Relaxed structures: BaFBr

In BaFBr, one Br atom in 8 was replaced by Cl or Se. All runs used one cell of 24 atoms, in which the atoms and the lattice relaxed.

BaFBr (P4/nmm), relaxed in r2SCAN (VASP):
{"group": "P4/nmm", "origin": 2, "cell": {"a": 4.523, "c": 7.455}, "sites": [["Ba", "2c", 0.25, 0.25, 0.1905], ["Br", "2c", 0.25, 0.25, 0.6509], ["F", "2a", 0.25, 0.75, 0]]}

Cl substituting for Br in BaFBr (P4/nmm), 1 in 8, relaxed in r2SCAN (VASP):
{"group": "I4mm", "cell": {"a": 9.014, "c": 14.872}, "sites": [["Ba", "2a", 0, 0, 0.0966], ["Ba", "2a", 0, 0, 0.5962], ["Ba", "4b", 0, 0.5, 0.0948], ["Ba", "8c", 0.2482, 0.2482, 0.4036], ["Br", "2a", 0, 0, 0.825], ["Br", "4b", 0, 0.5, 0.3249], ["Br", "8c", 0.2488, 0.2488, 0.1751], ["Cl", "2a", 0, 0, 0.3298], ["F", "8d", 0, 0.2492, 0.5002], ["F", "8d", 0, 0.2501, 0.9994]]}

Cl substituting for Br in BaFBr (P4/nmm), 1 in 8, relaxed in PBEsol (Quantum ESPRESSO):
{"group": "I4mm", "cell": {"a": 8.906, "c": 14.763}, "sites": [["Ba", "2a", 0, 0, 0.0978], ["Ba", "2a", 0, 0, 0.597], ["Ba", "4b", 0, 0.5, 0.0955], ["Ba", "8c", 0.2483, 0.2483, 0.4029], ["Br", "2a", 0, 0, 0.8238], ["Br", "4b", 0, 0.5, 0.3236], ["Br", "8c", 0.2491, 0.2491, 0.1762], ["Cl", "2a", 0, 0, 0.3281], ["F", "8d", 0, 0.2492, 0.5001], ["F", "8d", 0, 0.25, 0.9995]]}

Se substituting for Br in BaFBr (P4/nmm), 1 in 8, spin-polarized, relaxed in r2SCAN (VASP):
{"group": "I4mm", "cell": {"a": 9.029, "c": 15.041}, "sites": [["Ba", "2a", 0, 0, 0.0892], ["Ba", "2a", 0, 0, 0.5982], ["Ba", "4b", 0, 0.5, 0.0946], ["Ba", "8c", 0.2493, 0.2493, 0.4036], ["Br", "2a", 0, 0, 0.8252], ["Br", "4b", 0, 0.5, 0.3251], ["Br", "8c", 0.2469, 0.2469, 0.1749], ["F", "8d", 0, 0.2476, 0.5014], ["F", "8d", 0, 0.2511, 0.9989], ["Se", "2a", 0, 0, 0.333]]}

Se substituting for Br in BaFBr (P4/nmm), 1 in 8, spin-polarized, relaxed in PBEsol (Quantum ESPRESSO):
{"group": "I4mm", "cell": {"a": 8.917, "c": 14.91}, "sites": [["Ba", "2a", 0, 0, 0.0898], ["Ba", "2a", 0, 0, 0.5988], ["Ba", "4b", 0, 0.5, 0.0955], ["Ba", "8c", 0.2491, 0.2491, 0.4026], ["Br", "2a", 0, 0, 0.8236], ["Br", "4b", 0, 0.5, 0.3234], ["Br", "8c", 0.2462, 0.2462, 0.1765], ["F", "8d", 0, 0.2476, 0.5017], ["F", "8d", 0, 0.2515, 0.9988], ["Se", "2a", 0, 0, 0.3319]]}
